Crystal record: MgIn2HfO6 (P-6m2)

This crystal was derived from MgIn2GeO6 (P-6m2; itself made from InGaO3 by substitution) by replacing Ge by Hf.

We optimised the atoms and lattice with plane-wave PBE in VASP, keeping the symmetry. We then ran r2SCAN+rVV10 (VASP) on the result. For comparison we relaxed it with the machine-learned potential MACE-MPA-0.

Computing times, on virtual CPUs of a shared server
Method | k-points | One run
PBE (VASP) | 8×8×2 | 2.6 min on 1 CPU
r2SCAN+rVV10 (VASP) | 8×8×2 | 6.4 min on 2 CPUs
MACE-MPA-0 | n/a | under 1 s on 1 CPU
One run is the wall time to compute the 10-atom cell from scratch, at fixed geometry with those k-points, plus any analysis of its bands, orbitals and charges, which differs between methods.

A machine-learned potential finds that this structure, once disturbed, distorts and gains at least 95 meV per atom.

Property | Method and value
Band gap (eV) | PBE gives 0.36, r2SCAN+rVV10 gives 0.51
Formation energy (eV/atom) | PBE gives −2.176, MACE-MPA-0 gives −2.330
Volume per atom (Å³) | PBE gives 13.12, MACE-MPA-0 gives 13.09
Harmonic-mean electron mass (m_e) | PBE gives 0.712

In PBE the gap is direct; the valence edge is mainly O p; the conduction edge is mainly Hf d.

At 0 K, MACE-MPA-0 finds it unstable against strain.

The crystal is hexagonal (P-6m2). Its primitive cell in fractional coordinates:
a, b, c = 3.544, 3.544, 12.059 Å; α, β, γ = 90°, 90°, 120°
O 0.3333 0.6667 0.166
O 0.6667 0.3333 0.6712
O 0.6667 0.3333 0.3288
O 0.3333 0.6667 0.834
O 0 0 0
O 0 0 0.5
Mg 0.6667 0.3333 0.5
Hf 0.3333 0.6667 0
In 0 0 0.28
In 0 0 0.72

Hf has 5 O at 2.00 to 2.05 Å; Mg has 5 O at 2.05 to 2.06 Å; In has 7 O at 2.13 to 2.65 Å.